Crystal record: MgCo4O5 (I-4m2)

This crystal was built from MgZn4O5 (I-4m2; itself made from ZnO by substitution) by replacing Zn by Co.

VASP relaxed the cell in PBEsol, with PBE PAW potentials (O, Mg, Co), a 520 eV cutoff, Gaussian smearing of 0.1 eV. A copy was also relaxed with the machine-learned potential PET-OMat-S.

Computing times, on virtual CPUs of a shared server
Method | k-points | One run
PBEsol (VASP) | 9×9×9 | 3.5 min on 6 CPUs
PET-OMat-S | n/a | under 1 s on 1 CPU
One run is the wall time to compute the 10-atom cell from scratch, at fixed geometry with those k-points, plus any analysis of its bands, orbitals and charges, which differs between methods.

PBEsol often misses the gap of magnetic compounds like this one. The spins were started parallel, and another order may lie lower.

The crystal is tetragonal (I-4m2). Its primitive cell in JSON:
{"lattice_angstrom": [[0.4495, -2.2243, -2.2693], [0.4495, -2.2243, 2.2693], [-10.3822, -2.0982, -2.2693]], "species": ["O", "O", "O", "O", "O", "Mg", "Co", "Co", "Co", "Co"], "fractional": [[0.1536, 0.3464, 0.6928], [0.5533, 0.9467, 0.8933], [0.9467, 0.5533, 0.1067], [0.3464, 0.1536, 0.3072], [0.75, 0.75, 0.5], [0.5, 0.5, 0.0], [0.7025, 0.2975, 0.595], [0.1058, 0.8942, 0.7883], [0.8942, 0.1058, 0.2117], [0.2975, 0.7025, 0.405]]}

Method | Formation energy (eV/atom) | Spin moment per atom (μB) | Volume per atom (Å³) | Bulk modulus (GPa)
PBEsol | −1.065 | 1.02 | 10.91 | n/a
PET-OMat-S | n/a | n/a | 12.29 | 123

It has no band gap in PBEsol, and the states at the Fermi level are mainly Co d. Local-orbital PBE in the program CP2K has no result, as it didn't converge within the allowed steps.

At 0 K, PET-OMat-S finds no imaginary vibration in a supercell of 40 atoms.